Crystal record: Hf2RuAl3 (P63/mmc)

The starting structure is a calculated one, made by putting other elements into a structure from the Materials Project or the Crystallography Open Database and relaxing it with the learned potential PET-OMat.

How was it computed?
Structure relaxed by r2SCAN in the program VASP. Also run on that structure: the hybrid HSE06 (VASP). Relaxed separately: PBEsol (GPAW).

Computing times, on virtual CPUs of a shared Intel Xeon server
Method | k-points | One run
r2SCAN (VASP) | 7×7×4 | not given
r2SCAN (GPAW) | 7×7×4 | 2 min on 8 CPUs
PBEsol (GPAW) | 7×7×4 | 3.1 min on 2 CPUs
HSE06 (VASP) | 6×6×4 | not given
One run is the wall time to compute the 12-atom cell from scratch, at fixed geometry with those k-points, plus any analysis of its bands, orbitals and charges, which differs between methods. HSE06 (VASP) takes its exact exchange from every second k-point along each axis.

HSE06 tends to make a metal's bands too wide and its moments too large, so a GGA is often nearer to measurement. The density of states is a broadened average over interpolated bands, and can be 20% or more from the value at the Fermi level itself.

Where are the atoms?
The crystal is hexagonal (P63/mmc). Its primitive cell in fractional coordinates:
a, b, c = 5.224, 5.224, 8.442 Å; α, β, γ = 90°, 90°, 120°
Al 0.8331 0.6662 0.25
Al 0.1669 0.3338 0.75
Al 0.1669 0.8331 0.75
Al 0.8331 0.1669 0.25
Al 0.3338 0.1669 0.25
Al 0.6662 0.8331 0.75
Ru 0 0 0
Ru 0 0 0.5
Hf 0.3333 0.6667 0.0562
Hf 0.6667 0.3333 0.9438
Hf 0.6667 0.3333 0.5562
Hf 0.3333 0.6667 0.4438

What is known of its stability?
At 0 K, PBEsol finds no imaginary vibration at the zone centre.

What does the calculation predict?
Property | r2SCAN | HSE06 | PBEsol
Formation energy (eV/atom) | −0.658 | n/a | −0.571
Volume per atom (Å³) | 16.63 | n/a | 16.52
Bulk modulus (GPa) | n/a | n/a | 154
Density of states within 0.4 eV of E_F (states/eV per atom) | 0.67 | 0.50 | 0.76
Shear modulus (GPa) | n/a | n/a | 93

It has no band gap in r2SCAN, and the states at the Fermi level are mainly Hf d and Ru d. It has none in HSE06 either. The machine-learned potential SevenNet-0 disagrees on the shear modulus, giving 40 GPa.